Relaxed structures: RuAs2

In RuAs2, every As atom was replaced by P or Sb. Each began in the structure of RuAs2, and the atoms and the lattice relaxed within its symmetry.

RuAs2 (Pnnm), relaxed in PBE (Quantum ESPRESSO):
{"group": "Pnnm", "cell": {"a": 5.493, "b": 6.248, "c": 3.013}, "sites": [["As", "4g", 0.1711, 0.3652, 0], ["Ru", "2a", 0, 0, 0]]}

RuAs2 (Pnnm), relaxed in r2SCAN+rVV10 (VASP):
{"group": "Pnnm", "cell": {"a": 5.428, "b": 6.192, "c": 2.991}, "sites": [["As", "4g", 0.1705, 0.3664, 0], ["Ru", "2a", 0, 0, 0]]}

RuAs2 (Pnnm), relaxed in LDA (SIESTA):
{"group": "Pnnm", "cell": {"a": 5.441, "b": 6.171, "c": 2.969}, "sites": [["As", "4g", 0.1706, 0.3646, 0], ["Ru", "2a", 0, 0, 0]]}

RuP2 (Pnnm), relaxed in PBE (Quantum ESPRESSO):
{"group": "Pnnm", "cell": {"a": 5.14, "b": 5.919, "c": 2.899}, "sites": [["P", "4g", 0.1624, 0.3725, 0], ["Ru", "2a", 0, 0, 0]]}

RuP2 (Pnnm), relaxed in r2SCAN+rVV10 (VASP):
{"group": "Pnnm", "cell": {"a": 5.106, "b": 5.89, "c": 2.889}, "sites": [["P", "4g", 0.1623, 0.3736, 0], ["Ru", "2a", 0, 0, 0]]}

RuSb2 (Pnnm), relaxed in PBE (Quantum ESPRESSO):
{"group": "Pnnm", "cell": {"a": 6.025, "b": 6.752, "c": 3.227}, "sites": [["Ru", "2a", 0, 0, 0], ["Sb", "4g", 0.1823, 0.3577, 0]]}

RuSb2 (Pnnm), relaxed in r2SCAN+rVV10 (VASP):
{"group": "Pnnm", "cell": {"a": 5.967, "b": 6.698, "c": 3.201}, "sites": [["Ru", "2a", 0, 0, 0], ["Sb", "4g", 0.1823, 0.3583, 0]]}

RuSb2 (Pnnm), relaxed in LDA (SIESTA):
{"group": "Pnnm", "cell": {"a": 5.967, "b": 6.666, "c": 3.179}, "sites": [["Ru", "2a", 0, 0, 0], ["Sb", "4g", 0.1817, 0.3573, 0]]}

RuP2 (Pnnm), held on the lattice of RuAs2, relaxed in PBE (Quantum ESPRESSO):
{"group": "Pnnm", "cell": {"a": 5.493, "b": 6.248, "c": 3.013}, "sites": [["P", "4g", 0.168, 0.374, 0], ["Ru", "2a", 0, 0, 0]]}

RuP2 (Pnnm), held on the lattice of RuAs2, relaxed in r2SCAN+rVV10 (VASP):
{"group": "Pnnm", "cell": {"a": 5.429, "b": 6.192, "c": 2.991}, "sites": [["P", "4g", 0.167, 0.3752, 0], ["Ru", "2a", 0, 0, 0]]}
